Relaxed structures: BaTiO3

Biaxial strain was applied to BaTiO3 in the (001) plane. Positive strain is tensile. The atoms and the rest of the lattice relaxed, so that the only stress is the imposed one.

BaTiO3 (Pm-3m), +3% biaxial strain in the (001) plane, other dimensions held, relaxed in PBE (Quantum ESPRESSO):
{"group": "P4/mmm", "cell": {"a": 4.141, "c": 4.02}, "sites": [["Ba", "1d", 0.5, 0.5, 0.5], ["O", "1b", 0, 0, 0.5], ["O", "2f", 0, 0.5, 0], ["Ti", "1a", 0, 0, 0]]}
